Relaxed structures: Sc3Ir2Cu

Films of Sc3Ir2Cu with (110) faces were cut to different thicknesses. Each has the bulk's composition, and bare surfaces. The in-plane lattice was held at the bulk's, and all atoms relaxed.

Sc3Ir2Cu (P4/mmm), relaxed in PBEsol:
{"group": "P4/mmm", "cell": {"a": 3.137, "c": 9.97}, "sites": [["Cu", "1d", 0.5, 0.5, 0.5], ["Ir", "2h", 0.5, 0.5, 0.1671], ["Sc", "1a", 0, 0, 0], ["Sc", "2g", 0, 0, 0.3299]]}

The (110) surface of Sc3Ir2Cu (P4/mmm), 4.4 Å film, relaxed in r2SCAN:
12
Lattice="10.0399 0 0 0 4.4721 0 0 0 15.2184" pbc="T T F"
Sc 0 2.236 6.416
Sc 3.143 2.236 6.443
Sc 6.897 2.236 6.443
Ir 1.618 0 6.639
Ir 8.422 0 6.639
Cu 5.02 0 6.968
Cu 5.02 2.236 8.25
Ir 1.618 2.236 8.579
Ir 8.422 2.236 8.579
Sc 0 0 8.803
Sc 3.143 0 8.775
Sc 6.897 0 8.775

The (110) surface of Sc3Ir2Cu (P4/mmm), 4.4 Å film, relaxed in PBEsol:
12
Lattice="9.9697 0 0 0 4.4369 0 0 0 15.2184" pbc="T T F"
Sc 0 2.218 6.415
Sc 3.125 2.218 6.44
Sc 6.844 2.218 6.44
Ir 1.61 0 6.656
Ir 8.36 0 6.656
Cu 4.985 0 6.962
Cu 4.985 2.218 8.256
Ir 1.61 2.218 8.563
Ir 8.36 2.218 8.563
Sc 0 0 8.804
Sc 3.125 0 8.779
Sc 6.844 0 8.779

The (110) surface of Sc3Ir2Cu (P4/mmm), 6.7 Å film, relaxed in r2SCAN:
18
Lattice="10.0399 0 0 0 4.4721 0 0 0 17.4369" pbc="T T F"
Sc 0 2.236 6.357
Sc 3.192 2.236 6.44
Sc 6.848 2.236 6.44
Ir 1.667 0 6.607
Ir 8.373 0 6.607
Cu 5.02 0 6.753
Sc 0 0 8.718
Sc 3.22 0 8.718
Sc 6.82 0 8.718
Ir 1.631 2.236 8.718
Cu 5.02 2.236 8.718
Ir 8.409 2.236 8.718
Cu 5.02 0 10.684
Ir 1.667 0 10.83
Ir 8.373 0 10.83
Sc 3.192 2.236 10.997
Sc 6.848 2.236 10.997
Sc 0 2.236 11.08

The (110) surface of Sc3Ir2Cu (P4/mmm), 6.7 Å film, relaxed in PBEsol:
18
Lattice="9.9697 0 0 0 4.4369 0 0 0 17.4369" pbc="T T F"
Sc 0 2.218 6.375
Sc 3.172 2.218 6.448
Sc 6.798 2.218 6.448
Ir 1.656 0 6.626
Ir 8.314 0 6.626
Cu 4.985 0 6.757
Sc 0 0 8.718
Sc 3.21 0 8.718
Sc 6.76 0 8.718
Ir 1.622 2.218 8.718
Cu 4.985 2.218 8.718
Ir 8.348 2.218 8.718
Cu 4.985 0 10.68
Ir 1.656 0 10.811
Ir 8.314 0 10.811
Sc 3.172 2.218 10.988
Sc 6.798 2.218 10.988
Sc 0 2.218 11.062

The (110) surface of Sc3Ir2Cu (P4/mmm), 8.9 Å film, relaxed in r2SCAN:
24
Lattice="10.0399 0 0 0 4.4721 0 0 0 19.6553" pbc="T T F"
Sc 0 2.236 6.337
Sc 3.15 2.236 6.373
Sc 6.89 2.236 6.373
Ir 1.662 0 6.621
Ir 8.378 0 6.621
Cu 5.02 0 6.745
Cu 5.02 2.236 8.337
Sc 0 0 8.696
Sc 3.261 0 8.711
Sc 6.779 0 8.711
Ir 1.662 2.236 8.694
Ir 8.378 2.236 8.694
Sc 3.261 2.236 10.944
Sc 6.779 2.236 10.944
Ir 1.662 0 10.961
Ir 8.378 0 10.961
Sc 0 2.236 10.959
Cu 5.02 0 11.319
Cu 5.02 2.236 12.91
Ir 1.662 2.236 13.035
Ir 8.378 2.236 13.035
Sc 0 0 13.318
Sc 3.15 0 13.283
Sc 6.89 0 13.283

The (110) surface of Sc3Ir2Cu (P4/mmm), 8.9 Å film, relaxed in PBEsol:
24
Lattice="9.9697 0 0 0 4.4369 0 0 0 19.6553" pbc="T T F"
Sc 0 2.218 6.359
Sc 3.135 2.218 6.398
Sc 6.834 2.218 6.398
Ir 1.653 0 6.651
Ir 8.317 0 6.651
Cu 4.985 0 6.763
Cu 4.985 2.218 8.377
Sc 0 0 8.708
Sc 3.247 0 8.727
Sc 6.722 0 8.727
Ir 1.653 2.218 8.7
Ir 8.317 2.218 8.7
Sc 0 2.218 10.947
Sc 3.247 2.218 10.929
Sc 6.722 2.218 10.929
Ir 1.653 0 10.955
Ir 8.317 0 10.955
Cu 4.985 0 11.279
Cu 4.985 2.218 12.893
Ir 1.653 2.218 13.004
Ir 8.317 2.218 13.004
Sc 0 0 13.296
Sc 3.135 0 13.258
Sc 6.834 0 13.258
